Hexagonal Al4Pt2GaGe from first principles

Al4Pt2GaGe was built from Mg4Pt2GaGe (P-6m2) by replacing Mg by Al.

Our DFT code relaxed the cell in r2SCAN, with our DFT code's soft PAW datasets, plane waves to 500 eV, Gaussian smearing of 0.1 eV. A copy was also relaxed with PBEsol (our DFT code) and the machine-learned potential SevenNet-l3i5.

Computing times, on virtual CPUs of a shared AMD EPYC server
Method | k-points | One run
r2SCAN (our DFT code) | 10×10×5 | 48 s on 1 CPU
r2SCAN (GPAW) | 10×10×5 | not given
PBEsol (our DFT code) | 10×10×5 | 36 s on 1 CPU
r2SCAN+SOC (our DFT code) | 10×10×5 | 2.1 min on 1 CPU
r2SCAN-L (VASP) | 10×10×5 | not given
HSE06 (our DFT code) | 8×8×4 | 75 s on 4 CPUs
SevenNet-l3i5 | n/a | under 1 s on 1 CPU
One run is the wall time to compute the 8-atom cell from scratch, at fixed geometry with those k-points, plus any analysis of its bands, orbitals and charges, which differs between methods.

A machine-learned potential finds that this structure, once disturbed, distorts and gains at least 180 meV per atom. The density of states is a broadened average over interpolated bands, and can be 20% or more from the value at the Fermi level itself.

Method | Formation energy (eV/atom) | Volume per atom (Å³) | Density of states at E_F (states/eV per atom) | Highest phonon at Γ (cm⁻¹)
r2SCAN | −0.336 | 16.44 | 0.24 | n/a
PBEsol | −0.364 | 16.36 | 0.26 | 436
SevenNet-l3i5 | −0.450 | 16.69 | n/a | 391

It has no band gap in r2SCAN. It has none in HSE06 either.

At 0 K, PBEsol finds it unstable, with imaginary vibration at the zone centre (down to 87i cm⁻¹).

{"space_group": "P-6m2 (No. 187)", "abc_angstrom": [4.497, 4.497, 7.51], "angles": [90, 90, 120], "sites": [["Al", "2i", 0.6667, 0.3333, 0.3318], ["Al", "2g", 0, 0, 0.1698], ["Ga", "1c", 0.3333, 0.6667, 0], ["Ge", "1d", 0.3333, 0.6667, 0.5], ["Pt", "1e", 0.6667, 0.3333, 0], ["Pt", "1b", 0, 0, 0.5]]}